Cd2HgZn2Se5 (R3m)

This crystal was modelled from Cd2HgZn2S5 (R3m; itself made from ZnS by substitution) by replacing S by Se.

Method
Structure relaxed by r2SCAN in our DFT code. Relaxed separately: the hybrid HSE06 (our DFT code).

Computing times, on virtual CPUs of a shared AMD EPYC server
Method | k-points | One run
r2SCAN (our DFT code) | 8×8×8 | 2.4 min on 2 CPUs
DD-r2SCANH (our DFT code) | 4×4×4 | 3.7 min on 4 CPUs
HSE06 (our DFT code) | 4×4×4 | 2.1 min on 4 CPUs
One run is the wall time to compute the 10-atom cell from scratch, at fixed geometry with those k-points, plus any analysis of its bands, orbitals and charges, which differs between methods. One run of DD-r2SCANH (our DFT code) leaves out the run for its permittivity. Semilocal runs correct the energies, forces and stresses of HSE06 (our DFT code) for a coarse k-mesh, and a single run's time leaves them out.

Spin-orbit coupling is left out of the properties listed below, though the crystal holds Hg. For the thermal conductivity, force constants were fitted to randomly displaced supercells, with k-meshes of their own, for the phonons' Boltzmann equation with three-phonon, four-phonon and isotope scattering. The crystal is perfect, ordered and at its 0 K volume, and conduction and scattering by electrons are left out. With r2SCAN or PBEsol, half of about 90 measured crystals came within a fifth and nine in ten within a factor of 2, not counting the softest and most anharmonic, for which no value is given. Heat that tunnels between modes is added, by Wigner's formula. Where a gap was too narrow for Born charges, long-range dipole forces are left out, which in tests changed a value by up to about 10%. A random alloy can conduct several times less than an ordered one, and tens of times less if its masses differ widely. The HSE06 k-mesh is coarse, which can put its gap about 0.05 eV off.

Structure
data_Cd2HgZn2Se5
_symmetry_space_group_name_H-M 'R3m'
_symmetry_Int_Tables_number 160
_cell_length_a 4.195
_cell_length_b 4.195
_cell_length_c 52.085
_cell_angle_alpha 90
_cell_angle_beta 90
_cell_angle_gamma 120
loop_
_atom_site_label
_atom_site_fract_x
_atom_site_fract_y
_atom_site_fract_z
Se1 0 0 0.6876
Se2 0 0 0.082
Se3 0 0 0.4855
Se4 0 0 0.2132
Se5 0 0 0.95
Zn1 0 0 0.7347
Zn2 0 0 0.5325
Cd1 0 0 0.1328
Cd2 0 0 0.2641
Hg1 0 0 0.0007

Properties
Property | Method and value
Band gap (eV) | r2SCAN gives 0.57, HSE06 gives 1.05
Formation energy (eV/atom) | r2SCAN gives −0.663, HSE06 gives −0.693
Volume per atom (Å³) | r2SCAN gives 26.46, HSE06 gives 26.71
Mean lattice thermal conductivity at 300 K (W/(m K)) | r2SCAN gives 1.61

In r2SCAN the gap is direct; the valence edge is mainly Se p; the conduction edge is mainly Se s, Zn s and Cd s. OptB86b-vdW in the program VASP disagrees on the band gap, giving 0.05 eV. PBEsol in our DFT code disagrees on the band gap, giving 0.08 eV.

Stability
At 0 K, r2SCAN finds no imaginary vibration at the zone centre, though the machine-learned potential PET-OMAD-S+D3(BJ) finds a vibration that is very soft or unstable.